Relaxed structures: HPbOI

Sheets with different numbers of (001) layers were taken from layered HPbOI, stacked as in the bulk. Indices refer to the conventional cell of the ordered crystal (C2/m). Each sheet stands free in vacuum, and its atoms and in-plane lattice relaxed.

HPbOI (C2/m), relaxed in LDA (SIESTA):
{"group": "C2/m", "cell": {"a": 11.931, "b": 4.121, "c": 7.581, "beta": 119.61}, "sites": [["H", "4i", 0.1338, 0, 0.6068], ["I", "4i", 0.0695, 0.5, 0.8063], ["O", "4i", 0.2121, 0, 0.5913], ["Pb", "4i", 0.1708, 0, 0.2493]]}

A sheet of HPbOI (C2/m), 1 layer, relaxed in r2SCAN+rVV10 (our DFT code):
8
Lattice="4.247 0 0 -2.1235 5.8719 0 0 0 17.2344" pbc="T T F"
I 2.123 1.416 6.461
Pb 2.123 4.852 6.996
H 0 3.049 7.962
O 0 4.015 8.045
O 2.123 5.574 9.189
H 0 0.668 9.273
Pb 0 4.737 10.239
I 2.123 2.301 10.774

A sheet of HPbOI (C2/m), 1 layer, relaxed in rVV10 (our DFT code):
8
Lattice="4.3253 0 0 -2.1627 5.8657 0 0 0 17.2344" pbc="T T F"
I 2.163 1.47 6.365
Pb 2.163 4.883 6.971
H 0 3.033 7.882
O 0 4.006 7.999
O 2.163 5.572 9.235
H 0 0.679 9.352
Pb 0 4.696 10.263
I 2.163 2.243 10.87

A sheet of HPbOI (C2/m), 1 layer, relaxed in LDA (SIESTA):
8
Lattice="4.1984 0 0 -2.0992 5.7267 0 0 0 17.2344" pbc="T T F"
I 2.099 1.484 6.508
Pb 2.099 4.793 7.007
H 0 2.935 7.852
O 0 3.924 7.993
O 2.099 5.428 9.241
H 0 0.69 9.383
Pb 0 4.558 10.228
I 2.099 2.141 10.726

A sheet of HPbOI (C2/m), 2 layers, relaxed in r2SCAN+rVV10 (our DFT code):
16
Lattice="4.216 0 0 -2.108 5.9656 0 0 0 24.0739" pbc="T T F"
I 2.108 1.359 6.525
Pb 2.108 4.844 7
H 0 3.053 7.969
O 0 4.019 8.046
O 2.108 5.593 9.195
H 0 0.595 9.252
Pb 0 4.815 10.27
I 2.108 2.199 10.743
I 2.108 5.353 13.331
Pb 0 2.736 13.804
H 2.108 0.991 14.822
O 2.108 1.959 14.878
O 0 3.532 16.028
H 0 4.499 16.105
Pb 2.108 2.708 17.073
I 0 0.227 17.548

A sheet of HPbOI (C2/m), 2 layers, relaxed in rVV10 (our DFT code):
16
Lattice="4.2814 0 0 -2.1407 6.0111 0 0 0 24.0739" pbc="T T F"
I 2.141 1.485 6.427
Pb 2.141 4.981 6.928
H 0 3.141 7.854
O 0 4.116 7.96
O 2.141 5.701 9.187
H 0 0.667 9.269
Pb 0 4.884 10.254
I 2.141 2.232 10.748
I 2.141 5.378 13.326
Pb 0 2.725 13.82
H 2.141 0.931 14.805
O 2.141 1.908 14.887
O 0 3.494 16.114
H 0 4.469 16.22
Pb 2.141 2.629 17.146
I 0 0.113 17.646

A sheet of HPbOI (C2/m), 2 layers, relaxed in LDA (SIESTA):
16
Lattice="4.1551 0 0 -2.0776 5.8565 0 0 0 24.0739" pbc="T T F"
I 2.078 1.506 6.703
Pb 2.078 4.885 7.091
H 0 3.038 7.954
O 0 4.027 8.09
O 2.078 5.569 9.314
H 0 0.705 9.406
Pb 0 4.758 10.355
I 2.078 2.163 10.799
I 2.078 5.251 13.275
Pb 0 2.656 13.719
H 2.078 0.852 14.668
O 2.078 1.845 14.76
O 0 3.386 15.984
H 0 4.376 16.12
Pb 2.078 2.529 16.982
I 0 0.051 17.371

A sheet of HPbOI (C2/m), 3 layers, relaxed in r2SCAN+rVV10 (our DFT code):
24
Lattice="4.212 0 0 -2.106 5.9949 0 0 0 30.9133" pbc="T T F"
I 2.106 1.337 6.581
Pb 2.106 4.848 7.047
H 0 3.051 8.014
O 0 4.017 8.091
O 2.106 5.589 9.244
H 0 0.562 9.302
Pb 0 4.808 10.317
I 2.106 2.175 10.767
I 2.106 5.318 13.373
Pb 0 2.661 13.811
H 2.106 0.938 14.817
O 2.106 1.906 14.874
O 0 3.483 16.04
H 0 4.45 16.096
Pb 2.106 2.727 17.102
I 0 0.07 17.54
I 0 3.213 20.146
Pb 2.106 0.58 20.596
H 2.106 4.826 21.611
O 2.106 5.794 21.669
O 2.106 1.371 22.822
H 2.106 2.338 22.899
Pb 0 0.54 23.866
I 0 4.052 24.332

A sheet of HPbOI (C2/m), 3 layers, relaxed in rVV10 (our DFT code):
24
Lattice="4.2708 0 0 -2.1354 6.0517 0 0 0 30.9133" pbc="T T F"
I 2.135 1.497 6.437
Pb 2.135 5.029 6.934
H 0 3.181 7.866
O 0 4.156 7.97
O 2.135 5.748 9.195
H 0 0.674 9.276
Pb 0 4.928 10.264
I 2.135 2.255 10.731
I 2.135 5.394 13.325
Pb 0 2.699 13.78
H 2.135 0.936 14.777
O 2.135 1.914 14.848
O 0 3.526 16.065
H 0 4.503 16.136
Pb 2.135 2.74 17.134
I 0 0.045 17.588
I 0 3.184 20.182
Pb 2.135 0.512 20.65
H 2.135 4.766 21.637
O 2.135 5.743 21.719
O 2.135 1.283 22.943
H 2.135 2.258 23.048
Pb 0 0.411 23.979
I 0 3.943 24.476

A sheet of HPbOI (C2/m), 3 layers, relaxed in LDA (SIESTA):
24
Lattice="4.145 0 0 -2.0725 5.8918 0 0 0 30.9133" pbc="T T F"
I 2.072 1.492 6.838
Pb 2.072 4.899 7.222
H 0 3.048 8.097
O 0 4.039 8.226
O 2.072 5.59 9.443
H 0 0.691 9.529
Pb 0 4.778 10.489
I 2.072 2.171 10.901
I 2.072 5.268 13.418
Pb 0 2.644 13.81
H 2.072 0.865 14.757
O 2.072 1.857 14.855
O 0 3.439 16.059
H 0 4.43 16.156
Pb 2.072 2.652 17.104
I 0 0.028 17.495
I 0 3.125 20.013
Pb 2.072 0.518 20.424
H 2.072 4.604 21.384
O 2.072 5.598 21.47
O 2.072 1.257 22.687
H 2.072 2.247 22.816
Pb 0 0.396 23.691
I 0 3.803 24.075
